Relaxed structures from a DFT study of Co on B's site in BN (F-43m)

They can include metastable forms and reference structures, such as a clean host or a free molecule. Learned potentials proposed many of the starting structures, and made any amorphous part.

A periodic cell (B139CoN140, charge -1, atomic moments summing to 2.7 μB), relaxed in r2SCAN:
280
Lattice="0 -10.829 -7.2194 10.829 7.2194 0 7.2194 0 10.829" pbc="T T T"
N 2.742 -8.088 -6.311
N 1.045 -9.785 -6.174
N 9.784 -4.655 -6.174
B 3.621 -9.017 -5.404
B 1.815 -7.208 -5.407
B 5.415 -7.221 -5.41
B 7.209 -5.424 -5.405
B 9.002 -3.639 -5.391
B 10.859 -1.781 -5.392
N 2.741 -9.921 -4.477
N 0.908 -8.086 -4.478
N 4.519 -8.118 -4.503
N 2.716 -6.31 -4.508
N 6.311 -6.323 -4.504
N 4.517 -4.512 -4.514
N 8.088 -4.519 -4.478
N 6.318 -2.707 -4.513
N 9.929 -2.709 -4.508
B 1.812 -9.014 -3.598
B 3.613 -7.216 -3.606
B 7.216 -7.225 -3.603
B 1.809 -5.414 -3.611
B 5.413 -5.416 -3.608
B 9.015 -5.423 -3.597
B 3.616 -3.613 -3.614
B 7.209 -3.614 -3.598
B 10.828 -3.609 -3.613
B 5.421 -1.807 -3.614
B 9.028 -1.808 -3.613
B 10.833 0.014 -3.598
N 2.71 -8.113 -2.7
N 6.317 -8.124 -2.702
N 4.513 -6.316 -2.706
N 8.116 -6.323 -2.698
N 2.715 -4.518 -2.713
N 6.31 -4.513 -2.7
N 9.923 -4.514 -2.703
N 4.521 -2.713 -2.713
N 8.12 -2.706 -2.704
N 11.73 -2.703 -2.705
N 6.32 -0.904 -2.708
N 9.925 -0.898 -2.704
N 8.122 0.901 -2.708
N 11.733 0.913 -2.699
B 3.608 -9.02 -1.804
B 5.413 -7.217 -1.806
B 3.612 -5.416 -1.806
B 7.217 -5.413 -1.803
B 10.827 -5.416 -1.804
B 1.814 -3.62 -1.814
B 5.416 -3.612 -1.803
B 9.023 -3.609 -1.805
B 12.629 -3.608 -1.808
B 3.623 -1.814 -1.813
B 7.221 -1.805 -1.804
B 10.827 -1.802 -1.807
B 5.415 -0.003 -1.806
B 9.024 0.001 -1.804
B 12.634 0.007 -1.802
B 7.22 1.802 -1.804
B 10.829 1.811 -1.803
N 1.045 -1.046 -1.045
N 4.506 -8.114 -0.908
N 8.122 -8.123 -0.901
N 2.705 -6.312 -0.902
N 6.316 -6.31 -0.91
N 9.925 -6.318 -0.899
N 4.519 -4.52 -0.903
N 8.122 -4.51 -0.901
N 11.728 -4.511 -0.902
N 2.741 -2.741 -0.908
N 6.318 -2.707 -0.9
N 9.926 -2.706 -0.901
N 13.525 -2.703 -0.911
N 4.516 -0.906 -0.904
N 8.122 -0.902 -0.9
N 11.728 -0.898 -0.904
N 6.317 0.899 -0.901
N 9.925 0.904 -0.9
N 8.119 2.703 -0.902
N 11.733 2.708 -0.903
N 9.928 4.509 -0.9
B 5.405 -9.015 -0.01
B 3.605 -7.213 -0.003
B 7.216 -7.208 -0.01
B 5.416 -5.413 -0.002
B 9.024 -5.414 0.002
B 12.631 -5.414 0.001
B 3.621 -3.62 -0.004
B 7.22 -3.609 0.001
B 10.829 -3.608 0
B 14.425 -3.605 -0.013
B 1.828 -1.827 -0.03
B 5.414 -1.806 0.001
B 9.024 -1.804 0
B 12.628 -1.801 -0.004
Co 0 0 0.001
B 3.607 -0.001 0.001
B 7.219 0 0.002
B 10.827 0.002 -0.001
B 5.411 1.8 0.002
B 9.022 1.806 0.001
B 12.632 1.81 0
B 7.207 3.596 0.005
B 10.828 3.615 0
B 9.001 5.391 0.031
N 6.311 -8.088 0.868
N 4.506 -6.308 0.897
N 8.124 -6.314 0.901
N 11.73 -6.318 0.903
N 2.706 -4.511 0.903
N 6.319 -4.511 0.903
N 9.927 -4.51 0.903
N 13.532 -4.512 0.9
N 4.515 -2.709 0.905
N 8.122 -2.707 0.903
N 11.73 -2.705 0.902
N 15.305 -2.7 0.867
N 2.711 -0.9 0.901
N 6.318 -0.903 0.904
N 9.925 -0.901 0.903
N 13.525 -0.894 0.896
N 4.514 0.901 0.907
N 8.121 0.901 0.905
N 11.726 0.906 0.901
N 6.308 2.696 0.906
N 9.922 2.705 0.906
N 8.087 4.477 0.91
N 11.727 4.509 0.9
B 7.19 -9.001 1.783
B 5.406 -7.207 1.796
B 9.021 -7.224 1.809
B 3.605 -5.408 1.803
B 7.22 -5.415 1.804
B 10.83 -5.414 1.805
B 5.415 -3.608 1.805
B 9.025 -3.61 1.805
B 12.635 -3.609 1.803
B 16.22 -3.579 1.781
B 3.606 -1.8 1.802
B 7.219 -1.805 1.805
B 10.828 -1.804 1.804
B 14.426 -1.795 1.794
B 1.827 0.03 1.829
B 5.413 -0.002 1.808
B 9.023 -0.001 1.806
B 12.627 0.006 1.802
B 7.215 1.799 1.809
B 10.825 1.807 1.806
B 9.014 3.597 1.815
B 12.628 3.616 1.801
B 10.798 5.391 1.829
N 6.174 -9.784 2.564
N 8.12 -8.117 2.71
N 6.315 -6.313 2.704
N 9.931 -6.314 2.705
N 4.511 -4.509 2.706
N 8.123 -4.512 2.707
N 11.733 -4.51 2.706
N 15.337 -4.509 2.709
N 6.319 -2.707 2.708
N 9.928 -2.707 2.706
N 13.534 -2.704 2.703
N 4.515 -0.904 2.712
N 8.122 -0.904 2.708
N 11.729 -0.901 2.705
N 15.306 -0.866 2.699
N 6.316 0.899 2.712
N 9.924 0.9 2.709
N 13.525 0.913 2.704
N 8.115 2.696 2.716
N 11.728 2.706 2.71
N 9.918 4.477 2.743
N 13.533 4.515 2.707
N 11.727 6.32 2.712
B 9.048 -9.002 3.64
B 7.22 -7.223 3.609
B 10.843 -7.208 3.614
B 5.413 -5.414 3.607
B 9.027 -5.416 3.608
B 12.64 -5.413 3.61
B 7.221 -3.61 3.61
B 10.831 -3.611 3.607
B 14.443 -3.609 3.608
B 5.416 -1.805 3.611
B 9.025 -1.806 3.609
B 12.636 -1.804 3.606
B 16.22 -1.781 3.578
B 3.621 0.004 3.624
B 7.218 -0.003 3.612
B 10.829 -0.001 3.609
B 14.426 0.014 3.605
B 5.417 1.804 3.616
B 9.021 1.798 3.616
B 12.629 1.809 3.609
B 10.823 3.598 3.624
B 14.436 3.613 3.608
B 12.628 5.419 3.608
N 8.126 -6.315 4.511
N 11.742 -6.309 4.514
N 6.318 -4.512 4.509
N 9.931 -4.513 4.509
N 13.536 -4.512 4.513
N 4.511 -2.706 4.511
N 8.124 -2.708 4.511
N 11.735 -2.709 4.507
N 15.338 -2.71 4.507
N 6.319 -0.904 4.514
N 9.928 -0.905 4.51
N 13.535 -0.9 4.509
N 17.149 -0.898 4.508
N 4.521 0.904 4.523
N 8.12 0.897 4.516
N 11.73 0.901 4.511
N 15.339 0.908 4.512
N 9.924 2.696 4.522
N 13.534 2.711 4.512
N 11.731 4.51 4.518
N 13.536 6.316 4.515
B 7.221 -5.418 5.41
B 10.835 -5.412 5.414
B 5.415 -3.609 5.412
B 9.028 -3.614 5.409
B 12.639 -3.61 5.413
B 7.221 -1.807 5.416
B 10.835 -1.808 5.408
B 14.445 -1.809 5.408
B 5.417 0 5.421
B 9.025 -0.004 5.417
B 12.638 -0.001 5.41
B 16.248 -0.002 5.409
B 7.22 1.803 5.42
B 10.828 1.8 5.419
B 14.439 1.808 5.413
B 9.022 3.605 5.421
B 12.632 3.611 5.418
B 14.438 5.415 5.416
N 8.126 -4.521 6.306
N 6.317 -2.71 6.313
N 9.935 -2.714 6.306
N 8.125 -0.907 6.315
N 11.742 -0.905 6.306
N 15.344 -0.903 6.314
N 6.316 0.904 6.317
N 9.929 0.899 6.316
N 13.54 0.902 6.315
N 17.145 0.905 6.317
N 11.732 2.705 6.321
N 15.342 2.71 6.317
N 13.536 4.513 6.32
N 15.339 6.316 6.316
B 7.224 -3.622 7.206
B 9.035 -1.816 7.207
B 7.219 -0.002 7.224
B 10.843 -0.005 7.207
B 14.442 -0.002 7.216
B 9.021 1.798 7.226
B 12.637 1.803 7.22
B 16.245 1.806 7.219
B 10.827 3.606 7.223
B 14.442 3.612 7.223
B 16.248 5.418 7.223
N 8.129 -2.742 8.086
N 6.32 -0.901 8.118
N 9.963 -0.91 8.087
N 8.119 0.898 8.119
N 11.737 0.902 8.12
N 9.926 2.704 8.125
N 13.539 2.707 8.123
N 17.145 2.706 8.12
N 15.344 4.515 8.125
B 7.25 -1.828 9.001
B 9.048 -0.032 9.001
B 10.827 1.799 9.029
B 12.635 3.609 9.025
B 16.247 3.613 9.029
B 14.442 5.419 9.028
N 9.931 0.898 9.93
N 11.734 2.707 9.926
N 13.535 4.51 9.926

A periodic cell (B139CoN140, charge +1, atomic moments summing to 0.9 μB), relaxed in r2SCAN:
280
Lattice="0 -10.829 -7.2194 10.829 7.2194 0 7.2194 0 10.829" pbc="T T T"
N 2.721 -8.108 -6.315
N 0.989 -9.839 -6.227
N 9.843 -4.599 -6.229
B 3.621 -9.024 -5.413
B 1.806 -7.209 -5.414
B 5.415 -7.22 -5.415
B 7.21 -5.416 -5.413
B 8.994 -3.599 -5.389
B 10.819 -1.772 -5.389
N 2.723 -9.925 -4.5
N 0.904 -8.107 -4.5
N 4.514 -8.123 -4.512
N 2.709 -6.317 -4.514
N 6.317 -6.318 -4.513
N 4.513 -4.513 -4.515
N 8.109 -4.514 -4.501
N 6.314 -2.705 -4.511
N 9.925 -2.705 -4.513
B 1.806 -9.022 -3.602
B 3.612 -7.219 -3.61
B 7.22 -7.222 -3.609
B 1.806 -5.416 -3.612
B 5.414 -5.415 -3.611
B 9.023 -5.417 -3.601
B 3.613 -3.613 -3.614
B 7.21 -3.605 -3.602
B 10.829 -3.609 -3.608
B 5.416 -1.803 -3.61
B 9.018 -1.799 -3.605
B 10.823 0.01 -3.602
N 2.707 -8.121 -2.709
N 6.319 -8.123 -2.707
N 4.514 -6.318 -2.709
N 8.123 -6.319 -2.708
N 2.712 -4.519 -2.711
N 6.317 -4.513 -2.707
N 9.928 -4.511 -2.709
N 4.517 -2.711 -2.711
N 8.121 -2.705 -2.707
N 11.729 -2.708 -2.71
N 6.317 -0.901 -2.707
N 9.924 -0.901 -2.707
N 8.119 0.903 -2.707
N 11.731 0.904 -2.706
B 3.608 -9.024 -1.807
B 5.416 -7.219 -1.808
B 3.613 -5.419 -1.806
B 7.222 -5.413 -1.806
B 10.829 -5.415 -1.804
B 1.816 -3.627 -1.809
B 5.419 -3.611 -1.804
B 9.023 -3.608 -1.804
B 12.632 -3.61 -1.806
B 3.628 -1.815 -1.808
B 7.219 -1.803 -1.804
B 10.826 -1.803 -1.804
B 5.417 0 -1.806
B 9.021 0.002 -1.804
B 12.633 0 -1.804
B 7.217 1.804 -1.807
B 10.828 1.803 -1.805
N 1.048 -1.05 -0.99
N 4.51 -8.12 -0.907
N 8.123 -8.122 -0.902
N 2.707 -6.317 -0.904
N 6.319 -6.313 -0.909
N 9.928 -6.316 -0.903
N 4.522 -4.52 -0.904
N 8.123 -4.51 -0.903
N 11.73 -4.512 -0.905
N 2.742 -2.742 -0.904
N 6.319 -2.708 -0.902
N 9.926 -2.707 -0.905
N 13.531 -2.707 -0.908
N 4.516 -0.904 -0.902
N 8.121 -0.902 -0.903
N 11.729 -0.901 -0.904
N 6.316 0.902 -0.903
N 9.925 0.903 -0.903
N 8.12 2.705 -0.904
N 11.733 2.704 -0.903
N 9.929 4.506 -0.903
B 5.409 -9.018 -0.012
B 3.607 -7.217 -0.002
B 7.222 -7.206 -0.011
B 5.419 -5.414 -0.001
B 9.027 -5.411 -0.002
B 12.631 -5.415 -0.003
B 3.629 -3.628 0.002
B 7.222 -3.609 0.001
B 10.828 -3.609 -0.002
B 14.426 -3.611 -0.011
B 1.86 -1.86 0.001
B 5.42 -1.808 0.002
B 9.024 -1.805 -0.001
B 12.628 -1.803 -0.003
B 3.619 -0.004 0.003
B 7.22 -0.001 0
B 10.826 0 0
B 5.416 1.803 -0.002
B 9.022 1.802 -0.001
B 12.635 1.802 0.001
B 7.21 3.6 -0.005
B 10.833 3.6 0.002
B 8.993 5.383 -0.009
N 6.311 -8.098 0.882
N 4.51 -6.312 0.9
N 8.124 -6.313 0.9
N 11.731 -6.317 0.9
N 2.711 -4.517 0.905
N 6.32 -4.512 0.903
N 9.927 -4.51 0.901
N 13.532 -4.512 0.899
N 4.52 -2.713 0.905
N 8.123 -2.707 0.903
N 11.729 -2.706 0.9
N 15.318 -2.7 0.882
N 2.718 -0.91 0.905
N 6.318 -0.903 0.903
N 9.925 -0.903 0.902
N 13.529 -0.898 0.899
N 4.515 0.901 0.902
N 8.121 0.902 0.902
N 11.729 0.904 0.902
N 6.315 2.704 0.902
N 9.926 2.705 0.902
N 8.108 4.499 0.904
N 11.738 4.502 0.904
B 7.21 -8.979 1.776
B 5.405 -7.201 1.801
B 9.028 -7.211 1.799
B 3.609 -5.412 1.807
B 7.221 -5.411 1.804
B 10.831 -5.411 1.801
B 5.419 -3.612 1.808
B 9.025 -3.608 1.804
B 12.63 -3.608 1.802
B 16.199 -3.599 1.777
B 3.622 -1.812 1.811
B 7.221 -1.806 1.805
B 10.827 -1.804 1.804
B 14.42 -1.793 1.801
B 1.837 -0.01 1.831
B 5.419 -0.003 1.807
B 9.024 -0.001 1.805
B 12.627 0.004 1.805
B 7.22 1.801 1.805
B 10.828 1.802 1.807
B 9.023 3.598 1.807
B 12.64 3.6 1.811
B 10.839 5.382 1.831
N 6.171 -9.778 2.616
N 8.12 -8.116 2.707
N 6.316 -6.313 2.708
N 9.929 -6.314 2.704
N 4.512 -4.511 2.71
N 8.122 -4.512 2.707
N 11.732 -4.51 2.705
N 15.336 -4.51 2.707
N 6.319 -2.708 2.709
N 9.926 -2.707 2.707
N 13.533 -2.705 2.707
N 4.518 -0.905 2.71
N 8.122 -0.903 2.707
N 11.729 -0.9 2.707
N 15.306 -0.866 2.705
N 6.318 0.901 2.708
N 9.925 0.902 2.708
N 13.527 0.911 2.708
N 8.121 2.705 2.708
N 11.731 2.705 2.71
N 9.925 4.498 2.72
N 13.539 4.51 2.708
N 11.734 6.315 2.706
B 9.056 -8.992 3.601
B 7.216 -7.21 3.611
B 10.839 -7.21 3.603
B 5.412 -5.41 3.612
B 9.025 -5.411 3.607
B 12.633 -5.413 3.607
B 7.22 -3.609 3.61
B 10.829 -3.608 3.607
B 14.43 -3.605 3.611
B 5.419 -1.807 3.613
B 9.025 -1.804 3.609
B 12.63 -1.8 3.609
B 16.188 -1.748 3.609
B 3.62 -0.006 3.619
B 7.222 -0.002 3.61
B 10.828 0.001 3.611
B 14.42 0.02 3.612
B 5.418 1.803 3.611
B 9.024 1.802 3.611
B 12.63 1.807 3.613
B 10.833 3.601 3.618
B 14.44 3.609 3.613
B 12.639 5.409 3.615
N 8.121 -6.315 4.51
N 11.734 -6.315 4.511
N 6.316 -4.511 4.513
N 9.927 -4.513 4.51
N 13.535 -4.511 4.51
N 4.513 -2.708 4.513
N 8.122 -2.708 4.513
N 11.732 -2.706 4.51
N 15.332 -2.7 4.513
N 6.319 -0.903 4.514
N 9.927 -0.902 4.513
N 13.53 -0.897 4.514
N 17.139 -0.892 4.514
N 4.515 0.902 4.515
N 8.122 0.901 4.514
N 11.729 0.904 4.514
N 15.336 0.91 4.515
N 9.926 2.705 4.514
N 13.535 2.709 4.514
N 11.733 4.512 4.513
N 13.538 6.315 4.514
B 7.218 -5.413 5.413
B 10.83 -5.413 5.412
B 5.413 -3.61 5.415
B 9.026 -3.611 5.41
B 12.632 -3.608 5.414
B 7.221 -1.806 5.414
B 10.831 -1.805 5.411
B 14.428 -1.797 5.419
B 5.416 -0.002 5.415
B 9.025 0 5.414
B 12.632 0.004 5.415
B 16.236 0.012 5.419
B 7.221 1.804 5.415
B 10.829 1.806 5.416
B 14.436 1.809 5.417
B 9.027 3.609 5.416
B 12.634 3.609 5.416
B 14.44 5.411 5.415
N 8.122 -4.517 6.312
N 6.317 -2.707 6.318
N 9.93 -2.71 6.313
N 8.122 -0.902 6.32
N 11.735 -0.902 6.314
N 15.338 -0.899 6.317
N 6.318 0.901 6.32
N 9.927 0.903 6.318
N 13.536 0.905 6.318
N 17.143 0.907 6.319
N 11.732 2.708 6.318
N 15.34 2.71 6.318
N 13.536 4.512 6.317
N 15.341 6.316 6.318
B 7.218 -3.622 7.208
B 9.031 -1.811 7.207
B 7.22 0 7.221
B 10.841 0.002 7.21
B 14.436 0.003 7.22
B 9.027 1.807 7.218
B 12.636 1.807 7.218
B 16.239 1.806 7.22
B 10.83 3.61 7.218
B 14.438 3.611 7.218
B 16.242 5.412 7.218
N 8.13 -2.73 8.102
N 6.32 -0.898 8.132
N 9.95 -0.91 8.103
N 8.118 0.899 8.133
N 11.735 0.904 8.12
N 9.927 2.707 8.123
N 13.537 2.709 8.12
N 17.145 2.705 8.12
N 15.341 4.513 8.123
B 7.228 -1.849 8.996
B 9.068 -0.009 8.997
B 10.837 1.808 9.019
B 12.634 3.61 9.019
B 16.239 3.602 9.02
B 14.431 5.412 9.018
N 9.932 0.9 9.927
N 11.733 2.708 9.924
N 13.534 4.512 9.924
Co 7.219 0.002 10.757

A periodic cell (B63CoN64, charge +1, net moment 1 μB), relaxed in HSE06:
128
Lattice="-7.2194 0 7.2194 0 7.2194 7.2194 -7.2194 7.2194 0" pbc="T T T"
B -1.859 1.856 0.002
B -1.838 0.01 1.831
B -3.621 1.807 1.815
B -0.015 1.836 1.832
B -5.411 3.597 1.815
B -1.812 3.617 1.815
B -7.209 5.378 1.832
B -3.603 5.406 1.815
B -5.385 7.203 1.831
N -2.711 2.706 2.711
N -4.513 4.507 2.711
N -6.318 6.312 2.707
N -8.125 8.12 2.707
B -3.61 0 3.61
B -5.415 1.803 3.615
B -1.811 1.806 3.616
B -7.219 3.609 3.61
B -3.612 3.607 3.614
B -0.004 3.605 3.61
B -9.026 5.411 3.615
B -5.412 5.407 3.617
B -1.808 5.41 3.615
B -7.221 7.216 3.615
B -3.614 7.213 3.61
B -5.417 9.021 3.614
N -4.514 2.704 4.515
N -6.319 4.511 4.512
N -2.709 4.509 4.515
N -8.124 6.314 4.51
N -4.515 6.315 4.512
N -9.928 8.118 4.512
N -6.319 8.118 4.51
N -8.123 9.922 4.512
B -7.231 1.846 5.39
B -9.033 3.619 5.414
B -5.413 3.614 5.412
B -10.819 5.405 5.414
B -7.221 5.414 5.417
B -3.618 5.408 5.412
B -12.595 7.208 5.391
B -9.024 7.216 5.417
B -5.419 7.216 5.417
B -1.848 7.225 5.391
B -10.824 9.024 5.412
B -7.222 9.018 5.417
B -3.623 9.028 5.415
B -9.029 10.819 5.412
B -5.41 10.814 5.414
B -7.211 12.586 5.39
N -6.321 2.712 6.317
N -8.125 4.512 6.316
N -4.515 4.51 6.317
N -9.927 6.312 6.316
N -6.32 6.315 6.317
N -2.715 6.316 6.317
N -11.727 8.116 6.317
N -8.123 8.118 6.317
N -4.516 8.12 6.316
N -9.928 9.922 6.317
N -6.318 9.921 6.316
N -8.121 11.721 6.317
B -5.387 1.833 7.206
B -7.225 3.618 7.224
B -3.612 3.607 7.213
B -9.025 5.413 7.224
B -5.419 5.415 7.221
B -1.837 5.38 7.206
B -10.821 7.213 7.224
B -7.222 7.216 7.223
B -3.622 7.22 7.224
B -9.023 9.018 7.221
B -5.418 9.019 7.224
B -7.218 10.815 7.224
B -3.612 10.826 7.222
B -5.364 12.576 7.221
N -8.131 2.717 8.124
N -9.928 4.511 8.125
N -6.319 4.512 8.123
N -11.723 6.307 8.123
N -8.123 6.314 8.124
N -4.516 6.315 8.123
N -9.927 8.118 8.123
N -6.319 8.118 8.124
N -2.72 8.125 8.123
N -11.724 9.933 8.123
N -8.123 9.921 8.123
N -4.515 9.922 8.125
N -9.938 11.718 8.123
N -6.312 11.716 8.124
N -13.457 8.203 8.206
N -8.206 13.449 8.206
B -5.417 3.615 9.026
B -7.223 5.415 9.028
B -3.62 5.412 9.026
B -9.023 7.215 9.028
B -5.42 7.218 9.028
B -10.823 9.021 9.026
B -7.22 9.018 9.028
B -9.026 10.817 9.026
N -8.124 4.512 9.932
N -9.926 6.314 9.931
N -6.319 6.314 9.931
N -11.725 8.119 9.932
N -8.124 8.119 9.931
N -4.517 8.118 9.931
N -13.539 9.933 9.932
N -9.929 9.924 9.924
N -6.319 9.92 9.932
N -11.733 11.728 9.923
N -8.123 11.719 9.932
N -9.937 13.533 9.932
B -7.221 7.216 10.833
B -9.03 9.025 10.823
B -10.831 10.826 10.828
B -12.632 12.627 10.822
N -8.119 6.318 11.744
N -9.947 8.124 11.717
N -6.324 8.115 11.744
N -11.735 9.921 11.726
N -8.129 9.942 11.716
N -13.533 11.709 11.716
N -9.927 11.73 11.726
N -11.716 13.528 11.717
N -8.263 8.262 13.457
N -9.954 9.95 13.536
N -11.708 11.703 13.536
N -13.399 13.39 13.456
Co -7.221 7.216 14.38

A periodic cell (B63CoN64, net moment 2 μB), relaxed in HSE06:
128
Lattice="-7.2194 0 7.2194 0 7.2194 7.2194 -7.2194 7.2194 0" pbc="T T T"
B -3.61 1.805 1.806
B -5.412 3.607 1.806
B -1.807 3.611 1.806
B -7.221 5.386 1.843
B -3.61 5.413 1.806
B -9.047 7.216 1.841
B -5.39 7.224 1.843
B -7.215 9.053 1.845
N -2.708 2.707 2.709
N -4.512 4.511 2.709
N -6.314 6.313 2.721
N -8.124 8.124 2.721
B -7.22 3.61 3.609
B -3.61 3.609 3.613
B -9.025 5.412 3.618
B -5.411 5.41 3.62
B -10.828 7.218 3.61
B -7.219 7.219 3.62
B -3.61 7.22 3.61
B -9.028 9.027 3.62
B -5.412 9.026 3.618
B -7.218 10.828 3.61
N -4.513 2.705 4.514
N -6.316 4.51 4.516
N -2.707 4.512 4.513
N -8.123 6.316 4.516
N -4.51 6.315 4.516
N -9.929 8.122 4.516
N -6.316 8.122 4.516
N -8.123 9.927 4.516
B -5.415 3.608 5.418
B -7.219 5.413 5.418
B -3.607 5.415 5.418
B -9.026 7.219 5.419
B -5.413 7.218 5.418
B -10.832 9.023 5.418
B -7.22 9.024 5.418
B -9.024 10.829 5.417
B -5.41 10.821 5.41
N -6.323 2.705 6.319
N -8.123 4.512 6.316
N -4.511 4.511 6.318
N -9.927 6.316 6.316
N -6.316 6.316 6.318
N -2.702 6.322 6.319
N -11.737 8.114 6.32
N -8.122 8.121 6.318
N -4.511 8.122 6.316
N -9.928 9.926 6.317
N -6.316 9.925 6.316
N -8.116 11.732 6.317
B -7.222 3.609 7.222
B -3.609 3.609 7.219
B -9.026 5.413 7.222
B -5.414 5.414 7.221
B -10.832 7.216 7.222
B -7.219 7.219 7.221
B -3.607 7.221 7.222
B -12.62 9.04 7.23
B -9.025 9.023 7.221
B -5.413 9.024 7.222
B -7.217 10.828 7.222
B -9.037 12.617 7.227
N -8.122 2.709 8.12
N -9.927 4.512 8.122
N -6.317 4.512 8.121
N -11.733 6.316 8.12
N -8.122 6.316 8.12
N -4.511 6.317 8.121
N -9.927 8.12 8.121
N -6.317 8.121 8.12
N -2.706 8.121 8.119
N -11.721 9.937 8.126
N -8.122 9.925 8.121
N -4.511 9.925 8.121
N -9.936 11.721 8.125
N -6.316 11.728 8.12
N -13.448 8.217 8.263
N -8.206 13.443 8.255
B -5.415 3.616 9.029
B -7.221 5.414 9.024
B -3.614 5.415 9.028
B -9.025 7.218 9.025
B -5.414 7.22 9.024
B -10.824 9.023 9.028
B -7.218 9.024 9.025
B -9.023 10.823 9.028
N -8.124 4.512 9.925
N -9.927 6.315 9.925
N -6.316 6.315 9.921
N -11.715 8.121 9.944
N -8.123 8.122 9.921
N -4.511 8.122 9.925
N -13.537 9.944 9.945
N -9.928 9.928 9.921
N -6.315 9.926 9.925
N -11.729 11.73 9.921
N -8.121 11.714 9.943
N -9.941 13.536 9.942
B -9.024 5.415 10.828
B -5.411 5.409 10.819
B -7.22 7.218 10.825
B -9.028 9.028 10.819
B -5.415 9.022 10.828
B -10.829 10.829 10.828
N -8.119 6.318 11.723
N -9.949 8.125 11.705
N -6.32 8.119 11.724
N -11.731 9.926 11.728
N -8.125 9.951 11.704
N -13.533 11.706 11.703
N -9.926 11.732 11.727
N -11.709 13.532 11.705
B -9.05 7.244 12.599
B -10.835 9.028 12.63
B -7.244 9.053 12.598
B -9.029 10.836 12.63
B -14.415 12.602 12.598
B -10.822 12.628 12.63
B -12.609 14.413 12.6
N -8.254 8.258 13.4
N -13.408 13.395 13.401
N -9.949 9.95 13.532
N -11.709 11.707 13.532
Co -7.216 7.222 14.419
B -9.052 9.054 14.414
B -10.829 10.828 14.434
B -12.606 12.602 14.414

A periodic cell (B63CoN64, charge -1, net moment 3 μB), relaxed in HSE06:
128
Lattice="-7.2194 0 7.2194 0 7.2194 7.2194 -7.2194 7.2194 0" pbc="T T T"
N -2.706 2.706 2.705
N -4.513 4.512 2.706
N -6.322 6.32 2.709
N -8.118 8.117 2.708
B -3.609 3.609 3.611
B -5.418 5.419 3.608
B -7.219 7.219 3.608
B -9.021 9.019 3.608
N -4.513 2.706 4.511
N -6.315 4.511 4.51
N -2.706 4.513 4.512
N -8.122 6.315 4.514
N -4.511 6.315 4.511
N -9.927 8.122 4.511
N -6.316 8.122 4.515
N -8.124 9.926 4.51
B -5.418 3.607 5.419
B -7.218 5.412 5.413
B -3.607 5.417 5.42
B -9.026 7.219 5.414
B -5.413 7.217 5.414
B -10.832 9.021 5.419
B -7.22 9.026 5.414
B -9.021 10.83 5.419
N -6.321 2.709 6.319
N -8.123 4.515 6.315
N -4.512 4.511 6.315
N -9.924 6.315 6.315
N -6.318 6.317 6.317
N -2.709 6.321 6.319
N -11.729 8.118 6.319
N -8.122 8.121 6.316
N -4.514 8.122 6.314
N -9.927 9.926 6.316
N -6.315 9.922 6.315
N -8.119 11.728 6.319
B -7.219 3.606 7.22
B -9.025 5.413 7.221
B -5.413 5.412 7.22
B -10.831 7.219 7.219
B -7.22 7.219 7.22
B -3.607 7.219 7.22
B -12.613 9.045 7.249
B -9.025 9.025 7.22
B -5.413 9.024 7.221
B -10.829 10.828 7.227
B -7.22 10.831 7.219
B -9.046 12.612 7.25
N -8.118 2.709 8.117
N -9.927 4.512 8.122
N -6.316 4.514 8.122
N -11.729 6.321 8.116
N -8.12 6.317 8.121
N -4.514 6.315 8.121
N -9.925 8.123 8.122
N -6.317 8.12 8.121
N -2.709 8.117 8.116
N -11.707 9.95 8.123
N -8.122 9.924 8.122
N -4.512 9.925 8.122
N -9.951 11.706 8.123
N -6.321 11.727 8.117
N -13.397 8.26 8.26
N -8.26 13.397 8.259
B -9.021 3.607 9.021
B -10.833 5.418 9.021
B -7.219 5.412 9.027
B -12.614 7.248 9.046
B -9.026 7.219 9.026
B -5.412 7.218 9.027
B -14.407 9.045 9.046
B -10.823 9.029 9.031
B -7.219 9.025 9.026
B -3.606 9.019 9.021
B -12.629 10.834 9.03
B -9.029 10.824 9.03
B -5.418 10.831 9.021
B -10.834 12.629 9.03
B -7.25 12.613 9.045
B -9.046 14.407 9.046
N -8.123 4.511 9.926
N -9.927 6.316 9.925
N -6.316 6.316 9.923
N -11.707 8.123 9.949
N -8.122 8.122 9.923
N -4.512 8.122 9.926
N -9.926 9.927 9.928
N -6.316 9.927 9.925
N -11.731 11.73 9.927
N -13.534 9.951 9.95
N -8.123 11.707 9.95
N -9.951 13.533 9.951
B -9.021 5.418 10.831
B -10.83 7.226 10.829
B -7.22 7.219 10.833
B -12.629 9.028 10.835
B -9.029 9.028 10.826
B -5.418 9.02 10.832
B -14.431 10.828 10.83
B -10.829 10.828 10.832
B -7.227 10.829 10.83
B -12.629 12.629 10.825
B -9.028 12.628 10.835
B -10.829 14.431 10.83
N -8.119 6.319 11.727
N -9.951 8.122 11.706
N -6.32 8.118 11.727
N -11.731 9.926 11.732
N -8.123 9.95 11.706
N -13.535 11.707 11.706
N -9.926 11.73 11.731
N -11.708 13.534 11.706
B -9.044 7.25 12.614
B -10.832 9.028 12.63
B -7.25 9.044 12.614
B -12.629 10.825 12.631
B -9.028 10.832 12.63
B -14.407 12.613 12.615
B -10.825 12.629 12.63
B -12.614 14.407 12.614
N -8.258 8.258 13.399
N -13.399 13.398 13.398
N -9.951 9.951 13.534
N -11.707 11.707 13.534
Co -7.219 7.219 14.436
B -9.044 9.045 14.407
B -10.829 10.829 14.432
B -12.614 12.613 14.408
